Relaxed structures: Ga4N3As

In Ga4N3As, one As atom in 4 was replaced by Si, P or Sb. All runs used one cell of 32 atoms, in which the atoms and the lattice relaxed.

Ga4N3As (Pm), relaxed in r2SCAN+rVV10:
{"group": "Pm", "cell": {"a": 5.521, "b": 3.365, "c": 5.888, "beta": 90.5}, "sites": [["As", "1b", 0.6354, 0.5, 0.3416], ["Ga", "1a", 0.4762, 0, 0.125], ["Ga", "1a", 0.9845, 0, 0.833], ["Ga", "1b", 0.0593, 0.5, 0.3325], ["Ga", "1b", 0.4788, 0.5, 0.7049], ["N", "1a", 0.1269, 0, 0.1517], ["N", "1a", 0.619, 0, 0.8299], ["N", "1b", 0.1199, 0.5, 0.6815]]}

Si substituting for As in Ga4N3As (Pm), 1 in 4, relaxed in r2SCAN:
32
Lattice="-5.5487 -0.0001 5.9736 5.6022 -0.0001 6.0238 -5.5754 6.5553 -0.0252" pbc="T T T"
N -2.116 3.272 1.006
Ga -5.661 6.551 0.972
Ga -2.912 1.629 1.747
Ga -2.912 4.916 1.782
N -4.883 4.916 1.873
Si -7.559 4.915 3.825
As -2.006 1.511 3.903
As -2.001 4.917 3.912
Ga 0.357 1.635 3.999
Ga -5.263 4.916 4.004
N 0.764 0.015 5.109
N -4.811 3.262 5.084
N 0.713 3.276 5.095
Ga -2.889 3.232 5.227
Ga 2.687 0.046 5.252
Ga -8.52 6.435 5.27
N -2.089 0.005 7.005
Ga -0.046 0.004 6.99
N 3.488 0.01 6.977
Ga -5.621 3.273 6.965
N -2.088 3.267 6.952
Ga -0.059 3.282 6.996
Ga -2.885 1.648 7.745
Ga -2.884 4.916 7.759
N -4.866 1.637 7.898
N 0.709 1.64 7.924
N -4.882 4.916 7.871
As -1.979 1.766 9.901
Ga -5.192 4.916 9.943
Ga 0.383 1.642 9.998
N 0.74 0.001 11.094
Ga -2.918 3.398 11.294

Si substituting for As in Ga4N3As (Pm), 1 in 4, relaxed in PBEsol:
32
Lattice="-5.5428 0 5.9792 5.6084 0 6.0408 -5.5756 6.5198 -0.0308" pbc="T T T"
N -2.112 3.256 1.011
Ga -5.667 6.515 0.972
Ga -2.919 1.62 1.744
Ga -2.917 4.89 1.79
N -4.888 4.89 1.878
Si -7.54 4.89 3.802
As -1.995 1.466 3.897
As -1.992 4.89 3.914
Ga 0.374 1.627 4.005
Ga -5.237 4.89 4.009
N 0.771 0.017 5.125
N -4.805 3.243 5.095
N 0.71 3.261 5.111
Ga -2.879 3.198 5.23
Ga 2.697 0.061 5.261
Ga -8.528 6.38 5.29
N -2.079 0.004 7.021
Ga -0.041 0.005 7.003
N 3.496 0.01 6.989
N -2.08 3.249 6.958
Ga -5.616 3.254 6.973
Ga -0.059 3.264 7.013
Ga -2.886 1.64 7.754
Ga -2.886 4.89 7.756
N -4.863 1.628 7.911
N 0.713 1.632 7.941
N -4.877 4.89 7.881
As -1.963 1.794 9.907
Ga -5.172 4.89 9.948
Ga 0.407 1.632 10.015
N -4.833 6.518 11.09
Ga -2.919 3.4 11.33

Si substituting for As in Ga4N3As (Pm), 1 in 4, relaxed in r2SCAN+rVV10:
32
Lattice="-5.5351 -0.0002 5.9566 5.593 0 6.0109 -5.564 6.5327 -0.0272" pbc="T T T"
N -2.109 3.261 1.004
Ga -5.652 6.528 0.968
Ga -2.907 1.624 1.742
Ga -2.905 4.899 1.779
N -4.873 4.899 1.869
Si -7.538 4.901 3.809
As -1.998 1.498 3.892
As -1.993 4.898 3.902
Ga 0.36 1.63 3.987
Ga -5.245 4.899 3.989
N 0.764 0.015 5.097
N -4.8 3.25 5.07
N 0.711 3.266 5.084
Ga 2.684 0.048 5.239
Ga -2.88 3.217 5.212
Ga -8.505 6.407 5.258
Ga -5.609 3.261 6.944
N -2.08 3.256 6.934
N -2.081 0.005 6.989
Ga -0.044 0.004 6.972
N 3.484 0.01 6.961
Ga -0.059 3.271 6.979
Ga -2.878 1.642 7.726
Ga -2.878 4.899 7.736
N -4.87 4.899 7.848
N -4.854 1.631 7.877
N 0.71 1.635 7.904
As -1.969 1.766 9.875
Ga -5.175 4.899 9.912
Ga 0.389 1.636 9.971
N 0.739 0 11.068
Ga -2.911 3.391 11.268

P substituting for As in Ga4N3As (Pm), 1 in 4, relaxed in r2SCAN:
32
Lattice="-5.4953 0 5.8597 5.5411 0 5.9023 -5.5182 6.737 -0.0213" pbc="T T T"
Ga -0.077 0 0.977
N -2.098 3.381 0.979
Ga -2.862 1.694 1.718
Ga -2.878 5.053 1.731
N -4.863 5.053 1.862
As -2 1.689 3.869
Ga 0.344 1.689 3.927
P -7.529 5.053 3.853
Ga -5.241 5.053 3.907
As -2.003 5.053 3.87
N -4.813 3.375 4.967
N 0.736 3.376 4.986
N -4.813 6.731 4.967
Ga -2.881 3.375 5.142
Ga -8.362 6.703 5.081
Ga -2.881 6.731 5.142
Ga -5.573 3.373 6.846
N -7.594 6.725 6.838
Ga -5.573 6.733 6.846
N -2.074 3.372 6.883
Ga -0.054 3.369 6.858
N -2.074 6.734 6.883
Ga -2.839 1.674 7.599
N -4.823 1.684 7.732
N -4.811 5.053 7.747
Ga -2.821 5.053 7.652
N 0.696 1.685 7.753
As -1.977 1.68 9.75
Ga 0.367 1.679 9.808
Ga -5.163 5.053 9.786
N -4.759 6.73 10.845
Ga -2.821 3.402 10.983

P substituting for As in Ga4N3As (Pm), 1 in 4, relaxed in PBEsol:
32
Lattice="-5.4977 0 5.8713 5.55 0 5.92 -5.5238 6.7015 -0.0244" pbc="T T T"
Ga -0.079 0 0.981
N -2.099 3.363 0.979
Ga -2.874 1.685 1.715
Ga -2.892 5.026 1.728
N -4.872 5.026 1.866
P -7.53 5.026 3.847
As -1.991 1.686 3.865
Ga 0.364 1.68 3.936
Ga -5.235 5.026 3.912
As -1.993 5.026 3.865
N -4.819 3.358 4.982
N 0.739 3.358 5.004
N -4.819 6.694 4.982
Ga -8.371 6.67 5.096
Ga -2.89 3.361 5.164
Ga -2.89 6.692 5.164
Ga -5.578 3.356 6.864
N -2.071 3.355 6.899
Ga -0.052 3.35 6.877
N -7.597 6.689 6.851
Ga -5.578 6.697 6.864
N -2.071 6.698 6.899
Ga -2.848 1.666 7.61
Ga -2.828 5.026 7.667
N -4.827 1.675 7.75
N 0.696 1.676 7.775
N -4.815 5.026 7.766
As -1.964 1.665 9.761
Ga 0.39 1.671 9.831
Ga -5.145 5.026 9.807
N -4.758 6.695 10.875
Ga -2.821 3.383 11.017

P substituting for As in Ga4N3As (Pm), 1 in 4, relaxed in r2SCAN+rVV10:
32
Lattice="-5.4821 0 5.8421 5.5301 0 5.8868 -5.5061 6.7189 -0.0223" pbc="T T T"
Ga -0.078 0 0.974
N -2.093 3.372 0.977
Ga -2.856 1.689 1.712
Ga -2.873 5.039 1.726
N -4.853 5.039 1.855
P -7.51 5.039 3.839
As -1.992 1.685 3.857
Ga 0.347 1.684 3.915
Ga -5.227 5.039 3.894
As -1.995 5.039 3.858
N -4.803 3.366 4.952
N 0.735 3.367 4.972
N -4.803 6.713 4.952
Ga -2.875 3.366 5.127
Ga -8.343 6.685 5.066
Ga -2.875 6.713 5.127
Ga -5.561 3.364 6.826
Ga -0.054 3.359 6.839
N -7.575 6.707 6.82
Ga -5.561 6.714 6.826
N -2.067 3.363 6.865
N -2.067 6.716 6.865
Ga -2.832 1.67 7.576
Ga -2.814 5.039 7.629
N -4.811 1.679 7.709
N 0.695 1.68 7.731
N -4.799 5.039 7.724
As -1.968 1.675 9.721
Ga 0.371 1.675 9.779
Ga -5.146 5.039 9.756
N -4.747 6.712 10.814
Ga -2.813 3.393 10.952

Sb substituting for As in Ga4N3As (Pm), 1 in 4, relaxed in r2SCAN:
32
Lattice="-5.5512 0 5.9557 5.6073 0 6.008 -5.5793 6.7444 -0.0261" pbc="T T T"
Ga -0.086 0 1.008
N -2.124 3.344 1.029
Ga -2.881 5.058 1.735
Ga -2.917 1.665 1.766
N -4.864 5.058 1.858
As -2.014 1.659 3.915
Sb -7.557 5.058 3.88
As -2.016 5.058 3.914
Ga 0.343 1.675 3.999
Ga -5.075 5.058 3.974
N 0.774 0.021 5.089
N -4.805 3.351 5.063
N 0.694 3.354 5.092
Ga 2.708 0.023 5.235
Ga -2.871 3.349 5.208
Ga -2.966 0.064 5.301
Ga -5.633 3.36 6.945
N -2.096 0.029 7.011
Ga -0.054 0.012 6.971
N 3.479 0.009 6.984
N -2.1 3.363 6.957
Ga -0.058 3.372 6.99
Ga -2.935 5.058 7.633
Ga -2.889 1.707 7.748
N -4.91 5.058 7.832
N -4.878 1.686 7.875
N 0.701 1.686 7.901
As -1.986 1.713 9.897
Ga 0.371 1.697 9.981
Ga -5.193 5.058 9.957
N 0.722 0.018 11.074
Ga -2.938 3.308 11.283

Sb substituting for As in Ga4N3As (Pm), 1 in 4, relaxed in PBEsol:
32
Lattice="-5.5418 0 5.9546 5.609 0 6.0174 -5.5754 6.7173 -0.0314" pbc="T T T"
N -2.121 3.331 1.03
Ga -5.666 6.716 0.982
Ga -2.884 5.038 1.729
Ga -2.922 1.658 1.76
N -4.865 5.038 1.856
As -2.003 1.643 3.906
Sb -7.535 5.038 3.862
As -2.005 5.038 3.906
Ga 0.361 1.669 4.001
Ga -5.044 5.038 3.973
N 0.775 0.022 5.099
N -4.8 3.337 5.068
N 0.693 3.342 5.1
Ga 2.711 0.028 5.245
Ga -2.864 3.33 5.213
Ga -2.965 0.059 5.31
Ga -5.627 3.346 6.946
N -2.087 0.028 7.016
Ga -0.052 0.012 6.977
N 3.484 0.009 6.994
N -2.091 3.35 6.963
Ga -0.057 3.36 6.999
Ga -2.934 5.038 7.63
Ga -2.889 1.701 7.746
N -4.905 5.038 7.835
N -4.873 1.679 7.877
N 0.702 1.679 7.908
As -1.969 1.716 9.891
Ga 0.395 1.69 9.987
Ga -5.163 5.038 9.955
N 0.726 0.016 11.086
Ga -2.931 3.3 11.295

Sb substituting for As in Ga4N3As (Pm), 1 in 4, relaxed in r2SCAN+rVV10:
32
Lattice="-5.5363 0 5.9373 5.5962 0 5.9931 -5.5663 6.723 -0.0279" pbc="T T T"
Ga -0.087 -0.001 1.006
N -2.118 3.333 1.028
Ga -2.874 5.042 1.728
Ga -2.911 1.659 1.76
N -4.853 5.042 1.85
As -2.006 1.652 3.902
Sb -7.535 5.042 3.866
As -2.008 5.042 3.901
Ga 0.346 1.67 3.986
Ga -5.056 5.042 3.96
N -4.794 3.34 5.048
N 0.773 0.021 5.076
N 0.692 3.344 5.078
Ga 2.704 0.024 5.221
Ga -2.863 3.338 5.193
Ga -2.959 0.063 5.287
Ga -5.62 3.349 6.924
N -2.092 3.353 6.939
N -2.088 0.029 6.993
Ga -0.054 0.012 6.952
N 3.475 0.009 6.967
Ga -0.058 3.362 6.971
Ga -2.927 5.042 7.61
Ga -2.881 1.702 7.725
N -4.898 5.042 7.809
N -4.866 1.681 7.851
N 0.701 1.681 7.879
As -1.976 1.71 9.867
Ga -5.173 5.042 9.925
Ga 0.376 1.692 9.951
N 0.722 0.018 11.043
Ga -2.929 3.298 11.253
